Relaxed structures: VWSi4

In VWSi4, every V atom was replaced by Ti, Nb, Hf or Ta. Each began in the structure of VWSi4, and the atoms and the lattice relaxed within its symmetry.

TiWSi4 (Cmmm), relaxed in PBEsol (VASP):
{"group": "Cmmm", "cell": {"a": 4.532, "b": 7.96, "c": 4.519}, "sites": [["Si", "4i", 0, 0.335, 0], ["Si", "4j", 0, 0.1693, 0.5], ["Ti", "2c", 0, 0.5, 0.5], ["W", "2a", 0, 0, 0]]}

TiWSi4 (Cmmm), relaxed in PBE (SIESTA):
{"group": "Cmmm", "cell": {"a": 4.577, "b": 8.034, "c": 4.564}, "sites": [["Si", "4i", 0, 0.3346, 0], ["Si", "4j", 0, 0.1699, 0.5], ["Ti", "2c", 0, 0.5, 0.5], ["W", "2a", 0, 0, 0]]}

NbWSi4 (Cmmm), relaxed in r2SCAN (VASP):
{"group": "Cmmm", "cell": {"a": 4.585, "b": 7.98, "c": 4.584}, "sites": [["Nb", "2c", 0, 0.5, 0.5], ["Si", "4i", 0, 0.3336, 0], ["Si", "4j", 0, 0.1664, 0.5], ["W", "2a", 0, 0, 0]]}

HfWSi4 (Cmmm), relaxed in PBEsol (VASP):
{"group": "Cmmm", "cell": {"a": 4.625, "b": 8.164, "c": 4.604}, "sites": [["Hf", "2c", 0, 0.5, 0.5], ["Si", "4i", 0, 0.3305, 0], ["Si", "4j", 0, 0.1693, 0.5], ["W", "2a", 0, 0, 0]]}

HfWSi4 (Cmmm), relaxed in PBE (SIESTA):
{"group": "Cmmm", "cell": {"a": 4.672, "b": 8.232, "c": 4.65}, "sites": [["Hf", "2c", 0, 0.5, 0.5], ["Si", "4i", 0, 0.3306, 0], ["Si", "4j", 0, 0.1697, 0.5], ["W", "2a", 0, 0, 0]]}

TaWSi4 (Cmmm), held on the lattice of VWSi4, relaxed in r2SCAN (VASP):
{"group": "Cmmm", "cell": {"a": 4.489, "b": 7.78, "c": 4.483}, "sites": [["Si", "4i", 0, 0.3325, 0], ["Si", "4j", 0, 0.1677, 0.5], ["Ta", "2c", 0, 0.5, 0.5], ["W", "2a", 0, 0, 0]]}

TaWSi4 (Cmmm), held on the lattice of VWSi4, relaxed in PBEsol (VASP):
{"group": "Cmmm", "cell": {"a": 4.478, "b": 7.791, "c": 4.471}, "sites": [["Si", "4i", 0, 0.3324, 0], ["Si", "4j", 0, 0.1677, 0.5], ["Ta", "2c", 0, 0.5, 0.5], ["W", "2a", 0, 0, 0]]}

TaWSi4 (Cmmm), held on the lattice of VWSi4, relaxed in PBE (SIESTA):
{"group": "Cmmm", "cell": {"a": 4.521, "b": 7.861, "c": 4.515}, "sites": [["Si", "4i", 0, 0.3324, 0], ["Si", "4j", 0, 0.1682, 0.5], ["Ta", "2c", 0, 0.5, 0.5], ["W", "2a", 0, 0, 0]]}
